Relaxed structures: BiSbTe4

In BiSbTe4, every Te atom was replaced by S or Se. Each began in the structure of BiSbTe4, and the atoms and the lattice relaxed within its symmetry.

BiSbTe4 (P-6m2), unstable to distortion according to a learned potential, relaxed in PBEsol (VASP):
{"group": "P-6m2", "cell": {"a": 4.074, "c": 12.966}, "sites": [["Bi", "1d", "1/3", "2/3", 0.5], ["Sb", "1a", 0, 0, 0], ["Te", "2g", 0, 0, 0.3398], ["Te", "2h", "1/3", "2/3", 0.1534]]}

BiSbS4 (P-6m2), unstable to distortion according to a learned potential, relaxed in PBEsol (VASP):
{"group": "P-6m2", "cell": {"a": 3.743, "c": 11.091}, "sites": [["Bi", "1d", "1/3", "2/3", 0.5], ["S", "2g", 0, 0, 0.3432], ["S", "2h", "1/3", "2/3", 0.1493], ["Sb", "1a", 0, 0, 0]]}

BiSbSe4 (P-6m2), unstable to distortion according to a learned potential, relaxed in PBEsol (VASP):
{"group": "P-6m2", "cell": {"a": 3.907, "c": 11.628}, "sites": [["Bi", "1d", "1/3", "2/3", 0.5], ["Sb", "1a", 0, 0, 0], ["Se", "2g", 0, 0, 0.3413], ["Se", "2h", "1/3", "2/3", 0.1519]]}
